Relaxed structures: Zr2PdAl

In Zr2PdAl, one Zr atom in 16 was replaced by Hf or Ta. All runs used one cell of 32 atoms, in which the atoms and the lattice relaxed.

Zr2PdAl (P4/mmm), relaxed in PBEsol:
{"group": "P4/mmm", "cell": {"a": 3.003, "c": 8.028}, "sites": [["Al", "1d", 0.5, 0.5, 0.5], ["Pd", "1c", 0.5, 0.5, 0], ["Zr", "2g", 0, 0, 0.2442]]}

Zr2PdAl (P4/mmm), relaxed in r2SCAN+rVV10:
{"group": "P4/mmm", "cell": {"a": 3.023, "c": 8.05}, "sites": [["Al", "1d", 0.5, 0.5, 0.5], ["Pd", "1c", 0.5, 0.5, 0], ["Zr", "2g", 0, 0, 0.245]]}

Zr2PdAl (P4/mmm), relaxed in HISS:
{"group": "P4/mmm", "cell": {"a": 3.053, "c": 7.954}, "sites": [["Al", "1d", 0.5, 0.5, 0.5], ["Pd", "1c", 0.5, 0.5, 0], ["Zr", "2g", 0, 0, 0.2463]]}

Zr2PdAl (P4/mmm), relaxed in HSE06:
{"group": "P4/mmm", "cell": {"a": 3.037, "c": 8.023}, "sites": [["Al", "1d", 0.5, 0.5, 0.5], ["Pd", "1c", 0.5, 0.5, 0], ["Zr", "2g", 0, 0, 0.2459]]}

Hf substituting for Zr in Zr2PdAl (P4/mmm), 1 in 16, relaxed in r2SCAN:
{"group": "I4mm", "cell": {"a": 8.586, "c": 16.099}, "sites": [["Al", "8d", 0, 0.2476, 0.2496], ["Al", "8d", 0, 0.2495, 0.7499], ["Hf", "2a", 0, 0, 0.1204], ["Pd", "8d", 0, 0.2487, 0.0009], ["Pd", "8d", 0, 0.2511, 0.5], ["Zr", "2a", 0, 0, 0.3785], ["Zr", "2a", 0, 0, 0.6222], ["Zr", "2a", 0, 0, 0.8776], ["Zr", "4b", 0, 0.5, 0.1227], ["Zr", "4b", 0, 0.5, 0.3772], ["Zr", "8c", 0.2499, 0.2499, 0.3771], ["Zr", "8c", 0.25, 0.25, 0.6228]]}

Hf substituting for Zr in Zr2PdAl (P4/mmm), 1 in 16, relaxed in PBEsol:
{"group": "I4mm", "cell": {"a": 8.492, "c": 16.049}, "sites": [["Al", "8d", 0, 0.2482, 0.2497], ["Al", "8d", 0, 0.2499, 0.75], ["Hf", "2a", 0, 0, 0.1201], ["Pd", "8d", 0, 0.2489, 0.0006], ["Pd", "8d", 0, 0.2508, 0.5001], ["Zr", "2a", 0, 0, 0.3788], ["Zr", "2a", 0, 0, 0.6219], ["Zr", "2a", 0, 0, 0.8779], ["Zr", "4b", 0, 0.5, 0.1221], ["Zr", "4b", 0, 0.5, 0.3778], ["Zr", "8c", 0.2499, 0.2499, 0.3776], ["Zr", "8c", 0.2499, 0.2499, 0.6224]]}

Hf substituting for Zr in Zr2PdAl (P4/mmm), 1 in 16, relaxed in r2SCAN+rVV10:
{"group": "I4mm", "cell": {"a": 8.546, "c": 16.09}, "sites": [["Al", "8d", 0, 0.2477, 0.2496], ["Al", "8d", 0, 0.2496, 0.7499], ["Hf", "2a", 0, 0, 0.1205], ["Pd", "8d", 0, 0.2488, 0.0008], ["Pd", "8d", 0, 0.251, 0.5001], ["Zr", "2a", 0, 0, 0.3785], ["Zr", "2a", 0, 0, 0.6222], ["Zr", "2a", 0, 0, 0.8776], ["Zr", "4b", 0, 0.5, 0.1226], ["Zr", "4b", 0, 0.5, 0.3772], ["Zr", "8c", 0.2499, 0.2499, 0.3772], ["Zr", "8c", 0.25, 0.25, 0.6228]]}

Hf substituting for Zr in Zr2PdAl (P4/mmm), 1 in 16, relaxed in HISS:
{"group": "I4mm", "cell": {"a": 8.642, "c": 15.875}, "sites": [["Al", "8d", 0, 0.2479, 0.2497], ["Al", "8d", 0, 0.2496, 0.7499], ["Hf", "2a", 0, 0, 0.1202], ["Pd", "8d", 0, 0.2487, 0.0011], ["Pd", "8d", 0, 0.2511, 0.5], ["Zr", "2a", 0, 0, 0.3781], ["Zr", "2a", 0, 0, 0.6227], ["Zr", "2a", 0, 0, 0.8768], ["Zr", "4b", 0, 0.5, 0.123], ["Zr", "4b", 0, 0.5, 0.3767], ["Zr", "8c", 0.2497, 0.2497, 0.6234], ["Zr", "8c", 0.2499, 0.2499, 0.3766]]}

Hf substituting for Zr in Zr2PdAl (P4/mmm), 1 in 16, relaxed in HSE06:
{"group": "I4mm", "cell": {"a": 8.589, "c": 16.037}, "sites": [["Al", "8d", 0, 0.2482, 0.2497], ["Al", "8d", 0, 0.2498, 0.75], ["Hf", "2a", 0, 0, 0.1204], ["Pd", "8d", 0, 0.2489, 0.0009], ["Pd", "8d", 0, 0.2509, 0.5], ["Zr", "2a", 0, 0, 0.378], ["Zr", "2a", 0, 0, 0.6227], ["Zr", "2a", 0, 0, 0.8771], ["Zr", "4b", 0, 0.5, 0.1229], ["Zr", "4b", 0, 0.5, 0.3769], ["Zr", "8c", 0.2497, 0.2497, 0.6233], ["Zr", "8c", 0.2499, 0.2499, 0.3767]]}

Ta substituting for Zr in Zr2PdAl (P4/mmm), 1 in 16, relaxed in r2SCAN:
{"group": "I4mm", "cell": {"a": 8.562, "c": 16.074}, "sites": [["Al", "8d", 0, 0.2453, 0.2497], ["Al", "8d", 0, 0.2482, 0.7488], ["Pd", "8d", 0, 0.2456, 0.0009], ["Pd", "8d", 0, 0.2515, 0.5004], ["Ta", "2a", 0, 0, 0.1267], ["Zr", "2a", 0, 0, 0.3779], ["Zr", "2a", 0, 0, 0.62], ["Zr", "2a", 0, 0, 0.8771], ["Zr", "4b", 0, 0.5, 0.1223], ["Zr", "4b", 0, 0.5, 0.3763], ["Zr", "8c", 0.2443, 0.2443, 0.1224], ["Zr", "8c", 0.2496, 0.2496, 0.878]]}

Ta substituting for Zr in Zr2PdAl (P4/mmm), 1 in 16, relaxed in PBEsol:
{"group": "I4mm", "cell": {"a": 8.466, "c": 16.037}, "sites": [["Al", "8d", 0, 0.2461, 0.2496], ["Al", "8d", 0, 0.2491, 0.7489], ["Pd", "8d", 0, 0.2455, 0.001], ["Pd", "8d", 0, 0.251, 0.5004], ["Ta", "2a", 0, 0, 0.1259], ["Zr", "2a", 0, 0, 0.3781], ["Zr", "2a", 0, 0, 0.6203], ["Zr", "2a", 0, 0, 0.877], ["Zr", "4b", 0, 0.5, 0.1216], ["Zr", "4b", 0, 0.5, 0.3771], ["Zr", "8c", 0.2451, 0.2451, 0.122], ["Zr", "8c", 0.2497, 0.2497, 0.8785]]}

Ta substituting for Zr in Zr2PdAl (P4/mmm), 1 in 16, relaxed in r2SCAN+rVV10:
{"group": "I4mm", "cell": {"a": 8.524, "c": 16.063}, "sites": [["Al", "8d", 0, 0.2456, 0.2497], ["Al", "8d", 0, 0.2484, 0.7488], ["Pd", "8d", 0, 0.2456, 0.0009], ["Pd", "8d", 0, 0.2513, 0.5005], ["Ta", "2a", 0, 0, 0.1266], ["Zr", "2a", 0, 0, 0.3779], ["Zr", "2a", 0, 0, 0.62], ["Zr", "2a", 0, 0, 0.877], ["Zr", "4b", 0, 0.5, 0.1222], ["Zr", "4b", 0, 0.5, 0.3765], ["Zr", "8c", 0.2444, 0.2444, 0.1224], ["Zr", "8c", 0.2496, 0.2496, 0.8781]]}

Ta substituting for Zr in Zr2PdAl (P4/mmm), 1 in 16, relaxed in HISS:
{"group": "I4mm", "cell": {"a": 8.601, "c": 15.891}, "sites": [["Al", "8d", 0, 0.2451, 0.2499], ["Al", "8d", 0, 0.2476, 0.7487], ["Pd", "8d", 0, 0.2458, 0.0004], ["Pd", "8d", 0, 0.2513, 0.5006], ["Ta", "2a", 0, 0, 0.1281], ["Zr", "2a", 0, 0, 0.3769], ["Zr", "2a", 0, 0, 0.6197], ["Zr", "2a", 0, 0, 0.877], ["Zr", "4b", 0, 0.5, 0.1228], ["Zr", "4b", 0, 0.5, 0.3755], ["Zr", "8c", 0.2431, 0.2431, 0.1231], ["Zr", "8c", 0.2497, 0.2497, 0.8778]]}

Ta substituting for Zr in Zr2PdAl (P4/mmm), 1 in 16, relaxed in HSE06:
{"group": "I4mm", "cell": {"a": 8.565, "c": 16.007}, "sites": [["Al", "8d", 0, 0.2458, 0.2498], ["Al", "8d", 0, 0.2482, 0.7487], ["Pd", "8d", 0, 0.2458, 0.0007], ["Pd", "8d", 0, 0.2511, 0.5004], ["Ta", "2a", 0, 0, 0.1278], ["Zr", "2a", 0, 0, 0.377], ["Zr", "2a", 0, 0, 0.6199], ["Zr", "2a", 0, 0, 0.877], ["Zr", "4b", 0, 0.5, 0.1225], ["Zr", "4b", 0, 0.5, 0.3759], ["Zr", "8c", 0.2436, 0.2436, 0.1228], ["Zr", "8c", 0.2496, 0.2496, 0.8779]]}
